Trigonal Pd4HgO8 from first principles

This crystal was modelled from Ni4ZnO8 (R-3m) by replacing Ni by Pd, then replacing Zn by Hg.

We optimised the atoms and lattice with plane-wave r2SCAN in VASP, keeping the symmetry. For comparison we relaxed it with the machine-learned potential SevenNet-l3i5.

Computing times, on virtual CPUs of a shared Intel Xeon server
Method | k-points | One run
r2SCAN (VASP) | 7×7×7 | not given
r2SCAN (GPAW) | 7×7×7 | 26 min on 8 CPUs
MGGAC (VASP) | 7×7×7 | not given
SevenNet-l3i5 | n/a | under 1 s on 1 CPU
PBEsol+DMFT (w2dynamics) | 8×8×8 | not given
One run is the wall time to compute the 13-atom cell from scratch, at fixed geometry with those k-points, plus any analysis of its bands, orbitals and charges, which differs between methods. DMFT's k-points and times are for primitive cells, which can have fewer atoms, and one run covers its bands and all the iterations of its loop.

The crystal is trigonal (R-3m). Its primitive cell in POSCAR format:
Pd4HgO8
1.0
3.0791 1.7777 5.7657
-3.0791 1.7777 5.7657
0 -3.5554 5.7657
O Pd Hg
8 4 1
Direct
0.2237 0.2237 0.2237
0.7763 0.7763 0.7763
0.2657 0.79 0.2657
0.7343 0.21 0.7343
0.2657 0.2657 0.79
0.7343 0.7343 0.21
0.79 0.2657 0.2657
0.21 0.7343 0.7343
0.5 0.5 0.5
0 0 0.5
0.5 0 0
0 0.5 0
0 0 0

Hg has 6 O at 2.51 Å; Pd has 6 O at 2.02 to 2.13 Å.

At 0 K, SevenNet-l3i5 finds it unstable against strain.

Method | Formation energy (eV/atom) | Volume per atom (Å³)
r2SCAN | −0.422 | 14.57
SevenNet-l3i5 | −0.269 | 15.38

It has no band gap in r2SCAN. The hybrid HSE06 in the program VASP has no result, as it failed a test of convergence. Dynamical mean-field theory (PBEsol+DMFT in w2dynamics; U = 5.2 eV and J = 0.7 eV on Pd d; a static U of 8 eV on O p) describes the paramagnet at 600 K. Such results depend on U and J, and a gap is typically 0.6 eV off. The paramagnet is an insulator, whose states are 44% Pd d just below the gap and 2% just above. It has a gap of about 0.4 eV and unscreened d moments of up to 1.4 μB.